Relaxed structures: HfZr2TiN4

Biaxial strain was applied to HfZr2TiN4 in the (001) plane. Positive strain is tensile. Indices refer to the conventional cell of the ordered crystal (Pmm2). The atoms and the rest of the lattice relaxed, so that the only stress is the imposed one.

HfZr2TiN4 (Pmm2), -3% biaxial strain in the (001) plane, relaxed in r2SCAN (VASP):
{"group": "Pmm2", "cell": {"a": 3.08, "b": 4.367, "c": 6.498}, "sites": [["Hf", "1a", 0, 0, 0.9934], ["N", "1b", 0, 0.5, 0.513], ["N", "1b", 0, 0.5, 0.9884], ["N", "1c", 0.5, 0, 0.2417], ["N", "1c", 0.5, 0, 0.7578], ["Ti", "1d", 0.5, 0.5, 0.7469], ["Zr", "1a", 0, 0, 0.5063], ["Zr", "1d", 0.5, 0.5, 0.2525]]}

HfZr2TiN4 (Pmm2), -3% biaxial strain in the (001) plane, relaxed in PBEsol (VASP):
{"group": "Pmm2", "cell": {"a": 3.059, "b": 4.337, "c": 6.453}, "sites": [["Hf", "1a", 0, 0, 0.9939], ["N", "1b", 0, 0.5, 0.5133], ["N", "1b", 0, 0.5, 0.9878], ["N", "1c", 0.5, 0, 0.2434], ["N", "1c", 0.5, 0, 0.7561], ["Ti", "1d", 0.5, 0.5, 0.7479], ["Zr", "1a", 0, 0, 0.5059], ["Zr", "1d", 0.5, 0.5, 0.2518]]}

HfZr2TiN4 (Pmm2), -1.5% biaxial strain in the (001) plane, relaxed in r2SCAN (VASP):
{"group": "Pmm2", "cell": {"a": 3.127, "b": 4.434, "c": 6.424}, "sites": [["Hf", "1a", 0, 0, 0.9941], ["N", "1b", 0, 0.5, 0.5119], ["N", "1b", 0, 0.5, 0.9895], ["N", "1c", 0.5, 0, 0.242], ["N", "1c", 0.5, 0, 0.7576], ["Ti", "1d", 0.5, 0.5, 0.7465], ["Zr", "1a", 0, 0, 0.5058], ["Zr", "1d", 0.5, 0.5, 0.2527]]}

HfZr2TiN4 (Pmm2), -1.5% biaxial strain in the (001) plane, relaxed in PBEsol (VASP):
{"group": "Pmm2", "cell": {"a": 3.107, "b": 4.404, "c": 6.38}, "sites": [["Hf", "1a", 0, 0, 0.9945], ["N", "1b", 0, 0.5, 0.5124], ["N", "1b", 0, 0.5, 0.9885], ["N", "1c", 0.5, 0, 0.2437], ["N", "1c", 0.5, 0, 0.756], ["Ti", "1d", 0.5, 0.5, 0.7479], ["Zr", "1a", 0, 0, 0.5053], ["Zr", "1d", 0.5, 0.5, 0.2517]]}

HfZr2TiN4 (Pmm2), +1.5% biaxial strain in the (001) plane, relaxed in r2SCAN (VASP):
{"group": "Pmm2", "cell": {"a": 3.222, "b": 4.569, "c": 6.294}, "sites": [["Hf", "1a", 0, 0, 0.9949], ["N", "1b", 0, 0.5, 0.51], ["N", "1b", 0, 0.5, 0.9912], ["N", "1c", 0.5, 0, 0.2425], ["N", "1c", 0.5, 0, 0.7574], ["Ti", "1d", 0.5, 0.5, 0.7459], ["Zr", "1a", 0, 0, 0.5051], ["Zr", "1d", 0.5, 0.5, 0.2529]]}

HfZr2TiN4 (Pmm2), +1.5% biaxial strain in the (001) plane, relaxed in PBEsol (VASP):
{"group": "Pmm2", "cell": {"a": 3.201, "b": 4.539, "c": 6.25}, "sites": [["Hf", "1a", 0, 0, 0.9954], ["N", "1b", 0, 0.5, 0.5108], ["N", "1b", 0, 0.5, 0.9901], ["N", "1c", 0.5, 0, 0.244], ["N", "1c", 0.5, 0, 0.7559], ["Ti", "1d", 0.5, 0.5, 0.7473], ["Zr", "1a", 0, 0, 0.5046], ["Zr", "1d", 0.5, 0.5, 0.252]]}

HfZr2TiN4 (Pmm2), +3% biaxial strain in the (001) plane, relaxed in r2SCAN (VASP):
{"group": "Pmm2", "cell": {"a": 3.27, "b": 4.637, "c": 6.239}, "sites": [["Hf", "1a", 0, 0, 0.9952], ["N", "1b", 0, 0.5, 0.5092], ["N", "1b", 0, 0.5, 0.992], ["N", "1c", 0.5, 0, 0.2428], ["N", "1c", 0.5, 0, 0.7574], ["Ti", "1d", 0.5, 0.5, 0.7456], ["Zr", "1a", 0, 0, 0.5049], ["Zr", "1d", 0.5, 0.5, 0.253]]}

HfZr2TiN4 (Pmm2), +3% biaxial strain in the (001) plane, relaxed in PBEsol (VASP):
{"group": "Pmm2", "cell": {"a": 3.248, "b": 4.606, "c": 6.193}, "sites": [["Hf", "1a", 0, 0, 0.9956], ["N", "1b", 0, 0.5, 0.5101], ["N", "1b", 0, 0.5, 0.9908], ["N", "1c", 0.5, 0, 0.2442], ["N", "1c", 0.5, 0, 0.7558], ["Ti", "1d", 0.5, 0.5, 0.747], ["Zr", "1a", 0, 0, 0.5044], ["Zr", "1d", 0.5, 0.5, 0.2521]]}

HfZr2TiN4 (Pmm2), +3% biaxial strain in the (001) plane, other dimensions held, relaxed in r2SCAN (VASP):
{"group": "Pmm2", "cell": {"a": 3.27, "b": 4.637, "c": 6.357}, "sites": [["Hf", "1a", 0, 0, 0.9946], ["N", "1b", 0, 0.5, 0.5087], ["N", "1b", 0, 0.5, 0.9927], ["N", "1c", 0.5, 0, 0.242], ["N", "1c", 0.5, 0, 0.7582], ["Ti", "1d", 0.5, 0.5, 0.7448], ["Zr", "1a", 0, 0, 0.5056], ["Zr", "1d", 0.5, 0.5, 0.2534]]}

HfZr2TiN4 (Pmm2), +3% biaxial strain in the (001) plane, other dimensions held, relaxed in PBEsol (VASP):
{"group": "Pmm2", "cell": {"a": 3.248, "b": 4.606, "c": 6.312}, "sites": [["Hf", "1a", 0, 0, 0.9951], ["N", "1b", 0, 0.5, 0.5097], ["N", "1b", 0, 0.5, 0.9914], ["N", "1c", 0.5, 0, 0.2436], ["N", "1c", 0.5, 0, 0.7565], ["Ti", "1d", 0.5, 0.5, 0.7464], ["Zr", "1a", 0, 0, 0.5049], ["Zr", "1d", 0.5, 0.5, 0.2524]]}
